Relaxed structures: W2SSe3

In W2SSe3, one Se atom in 18 (site 3 of 3) was replaced by Br, Te or I. All runs used one cell of 36 atoms, in which the atoms and the lattice relaxed.

Te substituting for Se (site 3 of 3) in W2SSe3 (P-6m2), 1 in 18, relaxed in r2SCAN+D3(BJ) (VASP):
{"group": "P31m", "cell": {"a": 5.669, "c": 25.977}, "sites": [["S", "1a", 0, 0, 0.0595], ["S", "1a", 0, 0, 0.9419], ["S", "2b", "1/3", "2/3", 0.0595], ["S", "2b", "1/3", "2/3", 0.9419], ["Se", "1a", 0, 0, 0.4336], ["Se", "2b", "1/3", "2/3", 0.432], ["Se", "2b", "1/3", "2/3", 0.5616], ["Se", "3c", 0, 0.6655, 0.6921], ["Se", "3c", 0, 0.6666, 0.1803], ["Se", "3c", 0, 0.6668, 0.3093], ["Se", "3c", 0, 0.6671, 0.8211], ["Te", "1a", 0, 0, 0.5703], ["W", "1a", 0, 0, 0.2447], ["W", "1a", 0, 0, 0.7563], ["W", "2b", "1/3", "2/3", 0.2448], ["W", "2b", "1/3", "2/3", 0.7567], ["W", "3c", 0, 0.6628, 0.4969], ["W", "3c", 0, 0.6667, 0.0007]]}

Te substituting for Se (site 3 of 3) in W2SSe3 (P-6m2), 1 in 18, relaxed in PBE+D3(BJ) (GPAW):
{"group": "P31m", "cell": {"a": 5.632, "c": 25.364}, "sites": [["S", "1a", 0, 0, 0.0613], ["S", "1a", 0, 0, 0.9397], ["S", "2b", "1/3", "2/3", 0.0613], ["S", "2b", "1/3", "2/3", 0.9397], ["Se", "1a", 0, 0, 0.4316], ["Se", "2b", "1/3", "2/3", 0.4302], ["Se", "2b", "1/3", "2/3", 0.5645], ["Se", "3c", 0, 0.665, 0.6892], ["Se", "3c", 0, 0.6666, 0.1781], ["Se", "3c", 0, 0.6668, 0.3118], ["Se", "3c", 0, 0.6673, 0.8229], ["Te", "1a", 0, 0, 0.573], ["W", "1a", 0, 0, 0.2449], ["W", "1a", 0, 0, 0.7558], ["W", "2b", "1/3", "2/3", 0.245], ["W", "2b", "1/3", "2/3", 0.7562], ["W", "3c", 0, 0.6631, 0.4974], ["W", "3c", 0, 0.6667, 0.0005]]}

I substituting for Se (site 3 of 3) in W2SSe3 (P-6m2), 1 in 18, spin-polarized, relaxed in r2SCAN+D3(BJ) (VASP):
{"group": "P31m", "cell": {"a": 5.665, "c": 26.027}, "sites": [["I", "1a", 0, 0, 0.5721], ["S", "1a", 0, 0, 0.0592], ["S", "1a", 0, 0, 0.9421], ["S", "2b", "1/3", "2/3", 0.0592], ["S", "2b", "1/3", "2/3", 0.9421], ["Se", "1a", 0, 0, 0.4353], ["Se", "2b", "1/3", "2/3", 0.4302], ["Se", "2b", "1/3", "2/3", 0.5626], ["Se", "3c", 0, 0.6657, 0.6929], ["Se", "3c", 0, 0.6665, 0.1797], ["Se", "3c", 0, 0.6667, 0.8217], ["Se", "3c", 0, 0.6671, 0.3085], ["W", "1a", 0, 0, 0.244], ["W", "1a", 0, 0, 0.7572], ["W", "2b", "1/3", "2/3", 0.2441], ["W", "2b", "1/3", "2/3", 0.7573], ["W", "3c", 0, 0.6487, 0.4963], ["W", "3c", 0, 0.6666, 0.0006]]}

I substituting for Se (site 3 of 3) in W2SSe3 (P-6m2), 1 in 18, spin-polarized, relaxed in PBE+D3(BJ) (GPAW):
{"group": "P31m", "cell": {"a": 5.623, "c": 25.423}, "sites": [["I", "1a", 0, 0, 0.575], ["S", "1a", 0, 0, 0.0614], ["S", "1a", 0, 0, 0.94], ["S", "2b", "1/3", "2/3", 0.0613], ["S", "2b", "1/3", "2/3", 0.94], ["Se", "1a", 0, 0, 0.4313], ["Se", "2b", "1/3", "2/3", 0.4286], ["Se", "2b", "1/3", "2/3", 0.5647], ["Se", "3c", 0, 0.6647, 0.69], ["Se", "3c", 0, 0.6666, 0.1777], ["Se", "3c", 0, 0.667, 0.3113], ["Se", "3c", 0, 0.6672, 0.8237], ["W", "1a", 0, 0, 0.2444], ["W", "1a", 0, 0, 0.7566], ["W", "2b", "1/3", "2/3", 0.2445], ["W", "2b", "1/3", "2/3", 0.7569], ["W", "3c", 0, 0.6579, 0.4964], ["W", "3c", 0, 0.6668, 0.0007]]}
